Relaxed structures: NbMoS3Se

Sheets with different numbers of (100) layers were taken from layered NbMoS3Se, stacked as in the bulk. Indices refer to the conventional cell of the ordered crystal (Cm). Each sheet stands free in vacuum, and its atoms and in-plane lattice relaxed.

A sheet of NbMoS3Se (Cm), 1 layer, relaxed in PBE+D3(BJ) (VASP):
6
Lattice="5.6743 0 0 0 3.2765 0 0 0 16.2685" pbc="T T F"
Se 0.922 1.638 6.486
S 3.8 0 6.64
Mo 5.642 0 8.188
Nb 2.878 1.638 8.207
S 0.915 1.638 9.693
S 3.81 0 9.766

A sheet of NbMoS3Se (Cm), 2 layers, relaxed in PBE+D3(BJ) (VASP):
12
Lattice="5.6652 0 0 0 3.2704 0 0 0 22.2026" pbc="T T F"
Se 0.917 1.635 6.463
S 3.795 0 6.609
Mo 5.63 0 8.17
Nb 2.87 1.635 8.18
S 3.798 0 9.739
S 0.917 1.635 9.663
Se 0.023 0 12.453
S 2.891 1.635 12.597
Mo 4.73 1.635 14.14
Nb 1.974 0 14.163
S 0.013 0 15.654
S 2.904 1.635 15.731
